Crystal record: MoVP2 (Imm2)

This crystal was modelled from NbVP2 (Imm2; itself made from NbAs by substitution) by replacing Nb by Mo.

How was it computed?
PBE: plane-wave DFT (GPAW), gave the structure
MACE-MPA-0: machine-learned potential, relaxed for itself

Computing times, on virtual CPUs of a shared server
Method | k-points | One run
PBE (GPAW) | 11×11×11 | 1.8 min on 6 CPUs
SCAN (VASP) | 11×11×11 | not given
MACE-MPA-0 | n/a | under 1 s on 1 CPU
One run is the wall time to compute the 4-atom cell from scratch, at fixed geometry with those k-points, plus any analysis of its bands, orbitals and charges, which differs between methods.

The density of states is a broadened average over interpolated bands, and can be 20% or more from the value at the Fermi level itself. The formation energy's elemental references include orthorhombic P. The Fermi velocity is from interpolated bands, which at times puts it 10 to 20% too low.

What does the calculation predict?
Formation energy (eV/atom): PBE gives −0.762, MACE-MPA-0 gives −0.725
Volume per atom (Å³): PBE gives 14.00, MACE-MPA-0 gives 13.55
Bulk modulus (GPa): MACE-MPA-0 gives 197
Density of states at E_F (states/eV per atom): PBE gives 0.55
Mean Fermi velocity (10⁵ m/s): PBE gives 3.6

It has no band gap in PBE, and the states at the Fermi level are mainly V d and Mo d.

What is known of its stability?
At 0 K, MACE-MPA-0 finds no imaginary vibration in a supercell of 16 atoms.

Where are the atoms?
Orthorhombic, Imm2 (No. 44), with a = 3.195 Å, b = 3.214 Å, c = 10.904 Å
P 2a (0, 0, 0.9222), 2b (1/2, 0, 0.1635)
V 2a (0, 0, 0.4981)
Mo 2b (0, 1/2, 0.2502)